TiWV2C4 (C2/m)

TiWV2C4 was modelled from ZrWV2C4 (C2/m; itself made from VTaC2 by substitution) by replacing Zr by Ti.

Method
The geometry is from r2SCAN (500 eV cutoff) under symmetry constraints. Values from the hybrid HSE06 and PBEsol follow a separate relaxation.

Computing times, on virtual CPUs of a shared AMD EPYC server
Method | k-points | One run
r2SCAN | 12×12×7 | 1.7 min on 1 CPU
PBEsol | 12×12×7 | 61 s on 1 CPU
r2SCAN+D3(BJ) | 12×12×7 | 53 s on 1 CPU
HSE06 | 10×10×6 | 66 s on 6 CPUs
One run is the wall time to compute the 8-atom cell from scratch, at fixed geometry with those k-points, plus any analysis of its bands, orbitals and charges, which differs between methods.

The formation energy's elemental references include diamond-cubic C. HSE06 tends to make a metal's bands too wide and its moments too large, so a GGA is often nearer to measurement. The density of states is a broadened average over interpolated bands, and can be 20% or more from the value at the Fermi level itself.

Structure
The crystal is monoclinic (C2/m). Its primitive cell in POSCAR format:
TiWV2C4
1.0
4.9654 -1.5036 -0.0033
4.9654 1.5036 -0.0033
-0.9275 0 5.1212
C V Ti W
4 2 1 1
Direct
0.6282 0.6282 0.3765
0.3718 0.3718 0.6235
0.1293 0.1293 0.8762
0.8707 0.8707 0.1238
0.7485 0.7485 0.7457
0.2515 0.2515 0.2543
0 0 0.5
0.5 0.5 0

Properties
Property | Method and value
Formation energy (eV/atom) | r2SCAN gives −0.559, HSE06 gives −0.521, PBEsol gives −0.515
Volume per atom (Å³) | r2SCAN gives 9.56, HSE06 gives 9.36, PBEsol gives 9.38
Bulk modulus (GPa) | r2SCAN gives 321, PBEsol gives 328
Density of states at E_F (states/eV per atom) | r2SCAN gives 0.43, HSE06 gives 0.31, PBEsol gives 0.44
Shear modulus (GPa) | r2SCAN gives 227, PBEsol gives 228
Debye temperature from elasticity (K) | r2SCAN gives 811, PBEsol gives 811

It has no band gap in r2SCAN. It has none in HSE06 either.

Stability
At 0 K, PBEsol finds no imaginary vibration at the zone centre.